Relaxed structures: HfZrS3Se

A uniaxial stress strained HfZrS3Se along [001]. Positive strain is tensile. Indices refer to the conventional cell of the ordered crystal (Pm). The atoms and the rest of the lattice relaxed, so that the only stress is the imposed one.

HfZrS3Se (Pm), relaxed in HSE06+D3 (VASP):
{"group": "Pm", "cell": {"a": 6.113, "b": 3.67, "c": 6.345, "beta": 90.19}, "sites": [["Hf", "1a", 0.0067, 0, 0.5026], ["S", "1a", 0.2361, 0, 0.1711], ["S", "1a", 0.772, 0, 0.8303], ["S", "1b", 0.2373, 0.5, 0.6631], ["Se", "1b", 0.7426, 0.5, 0.3344], ["Zr", "1b", 0.0054, 0.5, 0.9984]]}

HfZrS3Se (Pm), relaxed in rVV10 (our DFT code):
{"group": "Pm", "cell": {"a": 5.956, "b": 3.719, "c": 6.429, "beta": 90.21}, "sites": [["Hf", "1a", 0.0089, 0, 0.503], ["S", "1a", 0.2454, 0, 0.1702], ["S", "1a", 0.7618, 0, 0.8301], ["S", "1b", 0.2481, 0.5, 0.6641], ["Se", "1b", 0.7311, 0.5, 0.3342], ["Zr", "1b", 0.0046, 0.5, 0.9984]]}

HfZrS3Se (Pm), relaxed in LDA (SIESTA):
{"group": "Pm", "cell": {"a": 5.744, "b": 3.61, "c": 6.241, "beta": 90.12}, "sites": [["Hf", "1a", 0.0079, 0, 0.5034], ["S", "1a", 0.2535, 0, 0.171], ["S", "1a", 0.7534, 0, 0.8302], ["S", "1b", 0.2554, 0.5, 0.6627], ["Se", "1b", 0.7241, 0.5, 0.3351], ["Zr", "1b", 0.0057, 0.5, 0.9975]]}

HfZrS3Se (Pm), -2% uniaxial strain along [001], relaxed in HSE06+D3 (VASP):
{"group": "Pm", "cell": {"a": 6.128, "b": 3.685, "c": 6.219, "beta": 90.7}, "sites": [["Hf", "1a", 0.0068, 0, 0.5026], ["S", "1a", 0.2379, 0, 0.1711], ["S", "1a", 0.7704, 0, 0.8302], ["S", "1b", 0.2386, 0.5, 0.6634], ["Se", "1b", 0.7411, 0.5, 0.334], ["Zr", "1b", 0.0051, 0.5, 0.9987]]}

HfZrS3Se (Pm), -2% uniaxial strain along [001], relaxed in rVV10 (our DFT code):
{"group": "Pm", "cell": {"a": 5.98, "b": 3.735, "c": 6.301, "beta": 90.67}, "sites": [["Hf", "1a", 0.0092, 0, 0.5031], ["S", "1a", 0.247, 0, 0.1698], ["S", "1a", 0.7605, 0, 0.83], ["S", "1b", 0.2492, 0.5, 0.6642], ["Se", "1b", 0.7299, 0.5, 0.334], ["Zr", "1b", 0.0042, 0.5, 0.9989]]}

HfZrS3Se (Pm), -2% uniaxial strain along [001], relaxed in r2SCAN+D3(BJ) (our DFT code):
{"group": "Pm", "cell": {"a": 5.991, "b": 3.697, "c": 6.241, "beta": 90.66}, "sites": [["Hf", "1a", 0.0078, 0, 0.5028], ["S", "1a", 0.2434, 0, 0.1704], ["S", "1a", 0.7639, 0, 0.83], ["S", "1b", 0.245, 0.5, 0.6637], ["Se", "1b", 0.7354, 0.5, 0.3344], ["Zr", "1b", 0.0044, 0.5, 0.9987]]}

HfZrS3Se (Pm), -1% uniaxial strain along [001], relaxed in HSE06+D3 (VASP):
{"group": "Pm", "cell": {"a": 6.12, "b": 3.677, "c": 6.282, "beta": 90.41}, "sites": [["Hf", "1a", 0.0067, 0, 0.5026], ["S", "1a", 0.2371, 0, 0.171], ["S", "1a", 0.7712, 0, 0.8304], ["S", "1b", 0.238, 0.5, 0.6632], ["Se", "1b", 0.7418, 0.5, 0.3343], ["Zr", "1b", 0.0052, 0.5, 0.9985]]}

HfZrS3Se (Pm), -1% uniaxial strain along [001], relaxed in rVV10 (our DFT code):
{"group": "Pm", "cell": {"a": 5.968, "b": 3.726, "c": 6.365, "beta": 90.43}, "sites": [["Hf", "1a", 0.0091, 0, 0.503], ["S", "1a", 0.2462, 0, 0.17], ["S", "1a", 0.7611, 0, 0.8301], ["S", "1b", 0.2486, 0.5, 0.6642], ["Se", "1b", 0.7305, 0.5, 0.3341], ["Zr", "1b", 0.0044, 0.5, 0.9986]]}

HfZrS3Se (Pm), -1% uniaxial strain along [001], relaxed in r2SCAN+D3(BJ) (our DFT code):
{"group": "Pm", "cell": {"a": 5.981, "b": 3.69, "c": 6.305, "beta": 90.4}, "sites": [["Hf", "1a", 0.0077, 0, 0.5028], ["S", "1a", 0.2426, 0, 0.1705], ["S", "1a", 0.7646, 0, 0.8301], ["S", "1b", 0.2444, 0.5, 0.6636], ["Se", "1b", 0.736, 0.5, 0.3346], ["Zr", "1b", 0.0046, 0.5, 0.9985]]}

HfZrS3Se (Pm), +1% uniaxial strain along [001], relaxed in HSE06+D3 (VASP):
{"group": "Pm", "cell": {"a": 6.1, "b": 3.664, "c": 6.409, "beta": 90.01}, "sites": [["Hf", "1a", 0.0066, 0, 0.4975], ["S", "1a", 0.2352, 0, 0.8287], ["S", "1a", 0.7726, 0, 0.1696], ["S", "1b", 0.2368, 0.5, 0.3368], ["Se", "1b", 0.7432, 0.5, 0.6653], ["Zr", "1b", 0.0055, 0.5, 0.002]]}

HfZrS3Se (Pm), +1% uniaxial strain along [001], relaxed in rVV10 (our DFT code):
{"group": "Pm", "cell": {"a": 5.943, "b": 3.712, "c": 6.494, "beta": 90.03}, "sites": [["Hf", "1a", 0.0088, 0, 0.503], ["S", "1a", 0.2446, 0, 0.1704], ["S", "1a", 0.7624, 0, 0.83], ["S", "1b", 0.2477, 0.5, 0.6642], ["Se", "1b", 0.7317, 0.5, 0.3343], ["Zr", "1b", 0.0049, 0.5, 0.9982]]}

HfZrS3Se (Pm), +1% uniaxial strain along [001], relaxed in r2SCAN+D3(BJ) (our DFT code):
{"group": "Pm", "cell": {"a": 5.959, "b": 3.676, "c": 6.432, "beta": 90.01}, "sites": [["Hf", "1a", 0.0075, 0, 0.4973], ["S", "1a", 0.2409, 0, 0.8292], ["S", "1a", 0.766, 0, 0.17], ["S", "1b", 0.2433, 0.5, 0.3364], ["Se", "1b", 0.7373, 0.5, 0.6652], ["Zr", "1b", 0.005, 0.5, 0.0019]]}

HfZrS3Se (Pm), +2% uniaxial strain along [001], relaxed in HSE06+D3 (VASP):
{"group": "Pm", "cell": {"a": 6.089, "b": 3.658, "c": 6.473, "beta": 90.12}, "sites": [["Hf", "1a", 0.0066, 0, 0.4975], ["S", "1a", 0.2343, 0, 0.8284], ["S", "1a", 0.7734, 0, 0.1699], ["S", "1b", 0.2362, 0.5, 0.3366], ["Se", "1b", 0.7439, 0.5, 0.6655], ["Zr", "1b", 0.0056, 0.5, 0.0021]]}

HfZrS3Se (Pm), +2% uniaxial strain along [001], relaxed in rVV10 (our DFT code):
{"group": "Pm", "cell": {"a": 5.929, "b": 3.706, "c": 6.558, "beta": 90.11}, "sites": [["Hf", "1a", 0.0086, 0, 0.497], ["S", "1a", 0.2438, 0, 0.8293], ["S", "1a", 0.763, 0, 0.1701], ["S", "1b", 0.2472, 0.5, 0.3357], ["Se", "1b", 0.7322, 0.5, 0.6658], ["Zr", "1b", 0.0052, 0.5, 0.0021]]}

HfZrS3Se (Pm), +2% uniaxial strain along [001], relaxed in r2SCAN+D3(BJ) (our DFT code):
{"group": "Pm", "cell": {"a": 5.947, "b": 3.67, "c": 6.496, "beta": 90.15}, "sites": [["Hf", "1a", 0.0075, 0, 0.4972], ["S", "1a", 0.24, 0, 0.8289], ["S", "1a", 0.7667, 0, 0.1702], ["S", "1b", 0.2427, 0.5, 0.3363], ["Se", "1b", 0.738, 0.5, 0.6653], ["Zr", "1b", 0.0051, 0.5, 0.0021]]}

HfZrS3Se (Pm), +2% uniaxial strain along [001], relaxed in LDA (SIESTA):
{"group": "Pm", "cell": {"a": 5.722, "b": 3.598, "c": 6.366, "beta": 90.12}, "sites": [["Hf", "1a", 0.0077, 0, 0.4965], ["S", "1a", 0.2516, 0, 0.8279], ["S", "1a", 0.7548, 0, 0.1707], ["S", "1b", 0.2543, 0.5, 0.3365], ["Se", "1b", 0.7255, 0.5, 0.6655], ["Zr", "1b", 0.0062, 0.5, 0.0029]]}

HfZrS3Se (Pm), +2% uniaxial strain along [001], other dimensions held, relaxed in HSE06+D3 (VASP):
{"group": "Pm", "cell": {"a": 6.11, "b": 3.67, "c": 6.473, "beta": 90.17}, "sites": [["Hf", "1a", 0.0066, 0, 0.5026], ["S", "1a", 0.2331, 0, 0.1725], ["S", "1a", 0.7746, 0, 0.8293], ["S", "1b", 0.235, 0.5, 0.6642], ["Se", "1b", 0.7451, 0.5, 0.3335], ["Zr", "1b", 0.0056, 0.5, 0.9979]]}

HfZrS3Se (Pm), +2% uniaxial strain along [001], other dimensions held, relaxed in rVV10 (our DFT code):
{"group": "Pm", "cell": {"a": 5.956, "b": 3.719, "c": 6.558, "beta": 90.22}, "sites": [["Hf", "1a", 0.0087, 0, 0.503], ["S", "1a", 0.2423, 0, 0.1717], ["S", "1a", 0.7646, 0, 0.8289], ["S", "1b", 0.2457, 0.5, 0.6652], ["Se", "1b", 0.7336, 0.5, 0.3331], ["Zr", "1b", 0.0051, 0.5, 0.998]]}

HfZrS3Se (Pm), +2% uniaxial strain along [001], other dimensions held, relaxed in r2SCAN+D3(BJ) (our DFT code):
{"group": "Pm", "cell": {"a": 5.968, "b": 3.683, "c": 6.496, "beta": 90.16}, "sites": [["Hf", "1a", 0.0075, 0, 0.5028], ["S", "1a", 0.2388, 0, 0.1721], ["S", "1a", 0.768, 0, 0.8289], ["S", "1b", 0.2415, 0.5, 0.6646], ["Se", "1b", 0.7391, 0.5, 0.3337], ["Zr", "1b", 0.0051, 0.5, 0.998]]}
